LaLu3Se4F4 (Imm2)

LaLu3Se4F4 was modelled from YSeF (P4/nmm) by replacing Y by Lu, then relaxing it anew from a structure of space group Pnma, then replacing 25% of the Lu by La in an ordered pattern.

The geometry is from HSE06 (420 eV cutoff) under symmetry constraints. Values from r2SCAN and the machine-learned potential PET-MAD-S 1.6 follow a separate relaxation.

Computing times, on virtual CPUs of a shared AMD EPYC server
Method | k-points | One run
HSE06 | 3×3×3 | 79 s on 2 CPUs
r2SCAN | 5×5×5 | 2.1 min on 1 CPU
PET-MAD-S 1.6 | n/a | under 1 s on 1 CPU
One run is the wall time to compute the 12-atom cell from scratch, at fixed geometry with those k-points, plus any analysis of its bands, orbitals and charges, which differs between methods. Semilocal runs correct the energies, forces and stresses of HSE06 for a coarse k-mesh, and a single run's time leaves them out.

The HSE06 k-mesh is coarse, which can put its gap about 0.05 eV off.

data_LaLu3Se4F4
_symmetry_space_group_name_H-M 'Imm2'
_symmetry_Int_Tables_number 44
_cell_length_a 5.603
_cell_length_b 8.218
_cell_length_c 11.72
_cell_angle_alpha 90
_cell_angle_beta 90
_cell_angle_gamma 90
loop_
_atom_site_label
_atom_site_fract_x
_atom_site_fract_y
_atom_site_fract_z
F1 0 0.5 0.0631
F2 0 0 0.06
F3 0 0.2406 0.9488
Se1 0 0.5 0.3265
Se2 0 0 0.3138
Se3 0 0.2341 0.6706
La1 0.5 0 0.3517
Lu1 0 0 0.8588
Lu2 0 0.2513 0.1437

La has 3 F at 2.42 to 2.48 and 4 Se at 2.84 to 3.05 Å; Lu has 3 F at 2.24 to 2.36 and 4 Se at 2.82 to 2.96 Å.

Band gap (eV): HSE06 gives 3.44, r2SCAN gives 2.84
Formation energy (eV/atom): HSE06 gives −3.033, r2SCAN gives −3.115, PET-MAD-S 1.6 gives −3.118
Volume per atom (Å³): HSE06 gives 22.49, r2SCAN gives 22.13, PET-MAD-S 1.6 gives 22.12
Harmonic-mean hole mass (m_e): r2SCAN gives 0.73

In HSE06 the gap is nearly direct in this ordered cell.

At 0 K, HSE06 finds no imaginary vibration at the zone centre, though PBEsol in a DFT program finds it unstable against strain.